Crystal record: Ti2Pt2SnSi (R3m)

Ti2Pt2SnSi was derived from Ti2Pt2GeSi (R3m; itself made from TiPtGe by substitution) by replacing Ge by Sn.

Method
r2SCAN: meta-GGA DFT (VASP), gave the structure
G0W0@r2SCAN: many-body GW (VASP), at the r2SCAN geometry

Computing times, on virtual CPUs of a shared Intel Xeon server
Method | k-points | One run
r2SCAN (VASP) | 7×7×7 | not given
revTPSS (VASP) | 7×7×7 | not given
TASK (GPAW) | 7×7×7 | 4.2 min on 4 CPUs
HSE06 (VASP) | 4×4×4 | not given
PBE0 (VASP) | 4×4×4 | not given
G0W0@r2SCAN (VASP) | 4×4×4 | not given
One run is the wall time to compute the 6-atom cell from scratch, at fixed geometry with those k-points, plus any analysis of its bands, orbitals and charges, which differs between methods.

The G0W0@r2SCAN gap is rough, as its basis and k-mesh aren't fully converged. Spin-orbit coupling is left out of the gap, though the crystal holds Pt. A mobility here is the drift mobility that phonons alone allow, with no impurities, defects or alloy disorder; a Hall mobility can be 0.6 to 2 times that. It is from the Boltzmann equation at the r2SCAN geometry, with bands fitted to a separate HSE06 run and spin–orbit coupling added. The phonons and couplings are PBEsol's, as the program for them takes no meta-GGA. The phonons are adjusted to match the speeds of sound and zone-centre vibrations of r2SCAN (VASP), and PBEsol's permittivity is lowered by a rule tuned to measured ones. In tests with r2SCAN the mobility was 0.7 to 1.2 times the highest measured one for the purest crystals (Si, Ge, GaAs and InP). Across 33 crystals this ratio was typically 1.3, as it was with PBEsol, and between 0.8 and 5 in four cases out of five. A change of under about 10% can be numerical.

Structure
The crystal is trigonal (R3m). Its primitive cell in fractional coordinates:
a, b, c = 4.254, 4.254, 7.437 Å; α, β, γ = 106.62°, 106.62°, 60°
Si 0.2497 0.2497 0.7492
Ti 0.9967 0.9967 0.99
Ti 0.5027 0.5027 0.5081
Sn 0.7488 0.7488 0.2463
Pt 0.1312 0.1312 0.3937
Pt 0.6209 0.6209 0.8627

Properties
Property | r2SCAN | G0W0@r2SCAN
Band gap (eV) | 0.96 | 1.21
Formation energy (eV/atom) | −0.980 | n/a
Volume per atom (Å³) | 18.33 | n/a
Hole mobility at 300 K (mean over directions), in cm²/(V s) | 69.5 | n/a

In r2SCAN the gap is indirect; the valence edge is mainly Ti d; the conduction edge is mainly Ti d. PBE0 typically makes a semiconductor's gap 0.5 eV too wide. The hybrid PBE0 in the program VASP disagrees on the band gap, giving 2.06 eV.

Stability
At 0 K, r2SCAN finds no imaginary vibration at the zone centre.